Relaxed structures: HfSe3

A uniaxial stress strained HfSe3 along [010]. Positive strain is tensile. The atoms and the rest of the lattice relaxed, so that the only stress is the imposed one.

HfSe3 (P21/m), relaxed in optB88-vdW (CP2K):
{"group": "P2_1/m", "cell": {"a": 5.487, "b": 3.748, "c": 9.556, "beta": 97.55}, "sites": [["Hf", "2e", 0.2147, 0.75, 0.3434], ["Se", "2e", 0.0477, 0.75, 0.8242], ["Se", "2e", 0.2627, 0.25, 0.5532], ["Se", "2e", 0.3911, 0.25, 0.1695]]}

HfSe3 (P21/m), -1.5% uniaxial strain along [010], relaxed in r2SCAN+D3(BJ) (our DFT code):
{"group": "P2_1/m", "cell": {"a": 5.41, "b": 3.668, "c": 9.498, "beta": 97.54}, "sites": [["Hf", "2e", 0.2146, 0.75, 0.3439], ["Se", "2e", 0.0457, 0.75, 0.8263], ["Se", "2e", 0.2628, 0.25, 0.5539], ["Se", "2e", 0.3887, 0.25, 0.169]]}

HfSe3 (P21/m), -1.5% uniaxial strain along [010], relaxed in rVV10 (our DFT code):
{"group": "P2_1/m", "cell": {"a": 5.487, "b": 3.719, "c": 9.576, "beta": 97.29}, "sites": [["Hf", "2e", 0.2155, 0.75, 0.3419], ["Se", "2e", 0.047, 0.75, 0.8274], ["Se", "2e", 0.2625, 0.25, 0.5542], ["Se", "2e", 0.3931, 0.25, 0.1661]]}

HfSe3 (P21/m), -1.5% uniaxial strain along [010], relaxed in HSE06+D3(BJ) (our DFT code):
{"group": "P2_1/m", "cell": {"a": 5.301, "b": 3.629, "c": 9.248, "beta": 97.53}, "sites": [["Hf", "2e", 0.2141, 0.75, 0.34], ["Se", "2e", 0.0525, 0.75, 0.832], ["Se", "2e", 0.2631, 0.25, 0.5559], ["Se", "2e", 0.3899, 0.25, 0.1605]]}

HfSe3 (P21/m), -0.75% uniaxial strain along [010], relaxed in r2SCAN+D3(BJ) (our DFT code):
{"group": "P2_1/m", "cell": {"a": 5.404, "b": 3.696, "c": 9.48, "beta": 97.54}, "sites": [["Hf", "2e", 0.2145, 0.75, 0.3437], ["Se", "2e", 0.046, 0.75, 0.8259], ["Se", "2e", 0.2627, 0.25, 0.5534], ["Se", "2e", 0.3888, 0.25, 0.169]]}

HfSe3 (P21/m), -0.75% uniaxial strain along [010], relaxed in rVV10 (our DFT code):
{"group": "P2_1/m", "cell": {"a": 5.482, "b": 3.747, "c": 9.553, "beta": 97.32}, "sites": [["Hf", "2e", 0.2154, 0.75, 0.3418], ["Se", "2e", 0.0472, 0.75, 0.8271], ["Se", "2e", 0.2625, 0.25, 0.5538], ["Se", "2e", 0.3928, 0.25, 0.1661]]}

HfSe3 (P21/m), -0.75% uniaxial strain along [010], relaxed in HSE06+D3(BJ) (our DFT code):
{"group": "P2_1/m", "cell": {"a": 5.298, "b": 3.656, "c": 9.231, "beta": 97.57}, "sites": [["Hf", "2e", 0.2138, 0.75, 0.3399], ["Se", "2e", 0.0529, 0.75, 0.8315], ["Se", "2e", 0.2631, 0.25, 0.5554], ["Se", "2e", 0.3892, 0.25, 0.1606]]}

HfSe3 (P21/m), +0.75% uniaxial strain along [010], relaxed in r2SCAN+D3(BJ) (our DFT code):
{"group": "P2_1/m", "cell": {"a": 5.392, "b": 3.752, "c": 9.44, "beta": 97.57}, "sites": [["Hf", "2e", 0.2143, 0.75, 0.3432], ["Se", "2e", 0.0464, 0.75, 0.8254], ["Se", "2e", 0.2625, 0.25, 0.5525], ["Se", "2e", 0.3888, 0.25, 0.1691]]}

HfSe3 (P21/m), +0.75% uniaxial strain along [010], relaxed in rVV10 (our DFT code):
{"group": "P2_1/m", "cell": {"a": 5.469, "b": 3.804, "c": 9.51, "beta": 97.39}, "sites": [["Hf", "2e", 0.215, 0.75, 0.3413], ["Se", "2e", 0.0484, 0.75, 0.8263], ["Se", "2e", 0.2625, 0.25, 0.5528], ["Se", "2e", 0.3916, 0.25, 0.1657]]}

HfSe3 (P21/m), +0.75% uniaxial strain along [010], relaxed in HSE06+D3(BJ) (our DFT code):
{"group": "P2_1/m", "cell": {"a": 5.29, "b": 3.712, "c": 9.189, "beta": 97.61}, "sites": [["Hf", "2e", 0.2136, 0.75, 0.3395], ["Se", "2e", 0.0534, 0.75, 0.8308], ["Se", "2e", 0.263, 0.25, 0.5544], ["Se", "2e", 0.3887, 0.25, 0.1605]]}

HfSe3 (P21/m), +1.5% uniaxial strain along [010], relaxed in r2SCAN+D3(BJ) (our DFT code):
{"group": "P2_1/m", "cell": {"a": 5.385, "b": 3.78, "c": 9.419, "beta": 97.58}, "sites": [["Hf", "2e", 0.2142, 0.75, 0.3429], ["Se", "2e", 0.0468, 0.75, 0.8251], ["Se", "2e", 0.2625, 0.25, 0.552], ["Se", "2e", 0.3888, 0.25, 0.169]]}

HfSe3 (P21/m), +1.5% uniaxial strain along [010], relaxed in rVV10 (our DFT code):
{"group": "P2_1/m", "cell": {"a": 5.462, "b": 3.832, "c": 9.488, "beta": 97.4}, "sites": [["Hf", "2e", 0.2149, 0.75, 0.341], ["Se", "2e", 0.0489, 0.75, 0.8259], ["Se", "2e", 0.2625, 0.25, 0.5524], ["Se", "2e", 0.3913, 0.25, 0.1654]]}

HfSe3 (P21/m), +1.5% uniaxial strain along [010], relaxed in HSE06+D3(BJ) (our DFT code):
{"group": "P2_1/m", "cell": {"a": 5.285, "b": 3.739, "c": 9.167, "beta": 97.62}, "sites": [["Hf", "2e", 0.2136, 0.75, 0.3392], ["Se", "2e", 0.0536, 0.75, 0.8304], ["Se", "2e", 0.2629, 0.25, 0.5539], ["Se", "2e", 0.3886, 0.25, 0.1605]]}

HfSe3 (P21/m), +1.5% uniaxial strain along [010], relaxed in optB88-vdW (CP2K):
{"group": "P2_1/m", "cell": {"a": 5.474, "b": 3.806, "c": 9.517, "beta": 97.61}, "sites": [["Hf", "2e", 0.2141, 0.75, 0.3431], ["Se", "2e", 0.0488, 0.75, 0.8234], ["Se", "2e", 0.2628, 0.25, 0.5523], ["Se", "2e", 0.3901, 0.25, 0.1693]]}

HfSe3 (P21/m), +1.5% uniaxial strain along [010], other dimensions held, relaxed in r2SCAN+D3(BJ) (our DFT code):
{"group": "P2_1/m", "cell": {"a": 5.396, "b": 3.78, "c": 9.457, "beta": 97.56}, "sites": [["Hf", "2e", 0.2143, 0.75, 0.3436], ["Se", "2e", 0.0457, 0.75, 0.8244], ["Se", "2e", 0.2624, 0.25, 0.5519], ["Se", "2e", 0.3891, 0.25, 0.1706]]}

HfSe3 (P21/m), +1.5% uniaxial strain along [010], other dimensions held, relaxed in rVV10 (our DFT code):
{"group": "P2_1/m", "cell": {"a": 5.476, "b": 3.832, "c": 9.534, "beta": 97.32}, "sites": [["Hf", "2e", 0.2153, 0.75, 0.3418], ["Se", "2e", 0.0469, 0.75, 0.8252], ["Se", "2e", 0.2622, 0.25, 0.5522], ["Se", "2e", 0.3925, 0.25, 0.1674]]}

HfSe3 (P21/m), +1.5% uniaxial strain along [010], other dimensions held, relaxed in HSE06+D3(BJ) (our DFT code):
{"group": "P2_1/m", "cell": {"a": 5.293, "b": 3.739, "c": 9.21, "beta": 97.66}, "sites": [["Hf", "2e", 0.2135, 0.75, 0.3398], ["Se", "2e", 0.0531, 0.75, 0.8296], ["Se", "2e", 0.263, 0.25, 0.5537], ["Se", "2e", 0.3885, 0.25, 0.1619]]}
